Relaxed structures: In2SbAsS6Se2

In In2SbAsS6Se2, every In atom was replaced by Al or Bi. Each began in the structure of In2SbAsS6Se2, and the atoms and the lattice relaxed within its symmetry.

In2SbAsS6Se2 (P1), relaxed in PBEsol (VASP):
12
Lattice="2.7895 -2.8301 4.907 -2.866 2.9954 4.9346 -5.6325 -5.8186 0.101" pbc="T T T"
In -0.084 -0.059 0.028
Sb -5.638 -2.871 2.576
S -1.138 -1.449 3.714
S -4.309 -4.379 3.812
In -2.811 -2.801 4.992
Se 1.118 -1.105 5.957
Se -4.401 -0.997 6.017
S -1.347 -4.285 6.322
S -1.475 1.414 6.265
As -2.864 0.142 7.392
S -1.708 -1.318 8.546
S -4.076 -4.248 8.908

Al2SbAsS6Se2 (P1), relaxed in PBEsol (VASP):
12
Lattice="2.8234 -2.7766 4.6285 -2.8278 2.982 4.6371 -5.6785 -5.8003 0.0277" pbc="T T T"
Sb -5.658 -2.835 2.382
S -1.302 -1.484 3.481
S -4.204 -4.213 3.646
Al -2.75 -2.796 4.635
Al 2.755 -2.807 4.621
Se 1.271 -1.266 5.698
Se -4.23 -1.202 5.68
S -1.396 -4.159 5.811
S -1.534 1.536 5.77
As -2.818 0.181 6.933
S -1.513 -1.149 8.102
S -4.265 -4.229 8.313

Al2SbAsS6Se2 (P1), relaxed in r2SCAN (VASP):
12
Lattice="2.8942 -2.8265 4.6304 -2.8826 3.0472 4.6364 -5.8031 -5.9148 0.0114" pbc="T T T"
Sb -5.783 -2.879 2.374
S -1.338 -1.565 3.45
S -4.291 -4.208 3.632
Al 2.828 -2.852 4.618
Al -2.795 -2.842 4.624
Se -4.232 -1.249 5.711
S -1.483 -4.241 5.798
Se 1.394 -1.316 5.75
S -1.628 1.561 5.755
As -2.873 0.198 6.93
S -1.528 -1.08 8.091
S -4.364 -4.355 8.272

Bi2SbAsS6Se2 (P1), relaxed in PBEsol (VASP):
12
Lattice="3.4182 -3.1582 5.0752 -2.7997 3.0043 4.4683 -5.8294 -5.8239 -0.1348" pbc="T T T"
Sb -5.484 -3.101 2.129
As 0.074 -2.709 2.526
S -3.842 -4.343 3.287
S -0.858 -1.59 4.179
Bi -2.832 2.346 4.26
Se -4.221 -0.125 5.237
Bi -2.814 -2.924 5.323
S -1.053 -4.916 5.539
S -7.027 -4.166 6.087
Se 1.949 -1.896 6.322
S -1.789 -1.541 7.662
S -3.323 -4.74 8.513

Bi2SbAsS6Se2 (P1), relaxed in r2SCAN (VASP):
12
Lattice="3.5088 -3.2725 5.1335 -2.9345 3.0648 4.5323 -5.9669 -5.9068 -0.0652" pbc="T T T"
Sb -5.641 -3.102 2.206
As 0.059 -2.808 2.564
S -4.07 -4.354 3.409
S -0.92 -1.656 4.162
Bi -2.911 2.372 4.353
Bi -2.848 -2.942 5.399
Se -4.33 -0.204 5.352
S -1.083 -4.949 5.799
S -7.318 -4.279 6.278
Se 2.123 -1.989 6.306
S -1.921 -1.539 7.782
S -3.519 -4.967 8.633

Bi2SbAsS6Se2 (P1), held on the lattice of In2SbAsS6Se2, relaxed in HSE06 (VASP):
12
Lattice="2.9861 -2.9293 4.8374 -2.9862 3.1486 4.8466 -5.9741 -6.0962 0.0272" pbc="T T T"
Sb -5.678 -3.288 2.388
As -0.309 -2.717 2.51
S -3.829 -4.454 3.218
S -6.633 -2.126 4.168
S -1.184 -1.643 4.223
Bi -3.04 2.557 4.694
Bi -3.349 -2.737 5.188
Se -4.642 0.398 5.5
S -1.67 -4.553 5.917
Se 1.554 -1.492 6.042
S -1.668 1.768 6.765
S -2.472 -1.501 7.712

Bi2SbAsS6Se2 (P1), held on the lattice of In2SbAsS6Se2, relaxed in PBEsol (VASP):
12
Lattice="2.7898 -2.8306 4.9061 -2.8668 2.9961 4.9341 -5.6338 -5.82 0.1011" pbc="T T T"
Sb -5.306 -3.224 2.4
As -0.322 -2.584 2.635
S -3.463 -4.35 3.376
S -6.243 -2.017 4.228
S -1.198 -1.419 4.336
Bi -2.921 2.351 4.712
Bi -3.362 -2.598 5.365
Se -4.542 0.275 5.67
Se 1.265 -1.41 5.919
S -1.498 -4.265 6.139
S -7.162 -4.132 6.992
S -2.417 -1.577 7.945

Bi2SbAsS6Se2 (P1), held on the lattice of In2SbAsS6Se2, relaxed in r2SCAN (VASP):
12
Lattice="2.9515 -2.8878 4.8552 -2.9456 3.0983 4.8573 -5.8838 -5.9895 0.0267" pbc="T T T"
Sb -5.566 -3.246 2.366
As -0.291 -2.663 2.555
S -3.753 -4.429 3.275
S -6.565 -2.017 4.102
S -1.215 -1.517 4.214
Bi -2.985 2.48 4.662
Bi -3.344 -2.681 5.25
Se -4.586 0.329 5.552
S -1.57 -4.451 5.943
Se 1.505 -1.475 6.005
S -1.585 1.73 6.773
S -2.448 -1.516 7.79
